Crystal record: HoCo12B6 (R-3m)

The starting structure is Materials Project mp-1105128.

VASP relaxed the atoms and the lattice in PBE, with PBE PAW potentials (B, Co, Ho_3), a 520 eV cutoff, Gaussian smearing of 0.1 eV and 5×5×5 k-points along the computed cell's own vectors. The spins are collinear and spin–orbit coupling is left out, so no moment has an orbital part. An atom's moment is the part within a sphere round it, so the atoms' moments needn't add up to the cell's. In a test, such moments on V to Ni lay typically 0.2 to 0.4 μB from measured ordered moments. In a test, a search of spin orders like the one below ended with antiparallel spins for three in four known antiferromagnets, and with parallel ones for seven in eight ferromagnets.

Computing times, on virtual CPUs of a shared server
Method | k-points | Work | Runs | Total CPU time
PBE (VASP) | 5×5×5 | 1 cell of 19 atoms, relaxed | 4 | 76 min
A total includes any relaxation, mostly from another method's geometry, and further runs for band edges, spin states, other properties or references, whose cells and meshes can differ.

The 4f electrons of Ho are frozen in the core, as in Ho³⁺, so no computed moment includes theirs. By Hund's rules the free ion has 10 μB, from spin and orbit together, and a crystal's field can lower that. The PBE formation energy is against the pure elements, each relaxed by the same method, and has no fitted corrections. In a test on known compounds, such values lay typically 0.05 eV per atom from measured enthalpies, and over 0.18 in one case of ten. It doesn't show whether the crystal is stable against other compounds.

Net spin moment of the 19-atom cell, without the 4f electrons of Ho: PBE gives 7.01 μB
Formation energy: PBE gives −0.351 eV/atom
Volume: PBE gives 9.87 Å³ per atom

In PBE the state given has parallel spins, and no gap or one of under 0.1 eV. Its spins started with sizes of 2.5 μB on Co. The crystal was first relaxed from a start with parallel spins, and two other patterns of signs were then tried at that geometry. The first state is the one given. The nearest other had no atom with a moment of 0.1 μB or more, with a net moment of 0.00 μB for this cell, and lay 29 meV per atom of Co above it. An order that wasn't tried may lie lower. The relaxation kept the symmetry of the atoms and their starting spins. Any distortions of under 0.02 Å were then averaged out.

The crystal is trigonal (R-3m). Its 19-atom cell in extended XYZ format, in Å:
19
Lattice="4.6868 2.7059 2.4633 -4.6868 2.7059 2.4633 0 -5.4119 2.4633" pbc="T T T"
B 2.088 1.206 2.818
B -2.088 1.206 2.818
B 0 -2.411 2.818
B -2.088 -1.206 4.572
B 2.088 -1.206 4.572
B 0 2.411 4.572
Co 1.723 2.985 3.695
Co -3.447 0 3.695
Co 1.723 -2.985 3.695
Co 3.447 0 3.695
Co -1.723 2.985 3.695
Co -1.723 -2.985 3.695
Co 1.262 0.729 4.686
Co -1.262 0.729 4.686
Co 0 -1.457 4.686
Co -1.262 -0.729 2.704
Co 1.262 -0.729 2.704
Co 0 1.457 2.704
Ho 0 0 0

Spin moments in μB, without the 4f electrons of Ho, in the same order of atoms:
PBE: −0.04 −0.04 −0.04 −0.04 −0.04 −0.04 0.35 0.35 0.35 0.35 0.35 0.35 0.90 0.90 0.90 0.90 0.90 0.90 −0.10